Relaxed structures: GaVCGe

In GaVCGe, every Ge atom was replaced by Si or Sn. Each began in the structure of GaVCGe, and the atoms and the lattice relaxed within its symmetry.

GaVCGe (P3m1), spin-polarized, unstable to distortion according to a learned potential, relaxed in PBE (GPAW):
{"group": "P3m1", "cell": {"a": 3.268, "c": 6.925}, "sites": [["C", "1b", "1/3", "2/3", 0.8617], ["Ga", "1c", "2/3", "1/3", 0.9595], ["Ge", "1c", "2/3", "1/3", 0.3292], ["V", "1b", "1/3", "2/3", 0.5996]]}

GaVCSn (P3m1), held on the lattice of GaVCGe, relaxed in PBE (GPAW):
{"group": "P3m1", "cell": {"a": 3.267, "c": 6.925}, "sites": [["C", "1b", "1/3", "2/3", 0.8717], ["Ga", "1c", "2/3", "1/3", 0.9442], ["Sn", "1c", "2/3", "1/3", 0.3201], ["V", "1b", "1/3", "2/3", 0.614]]}
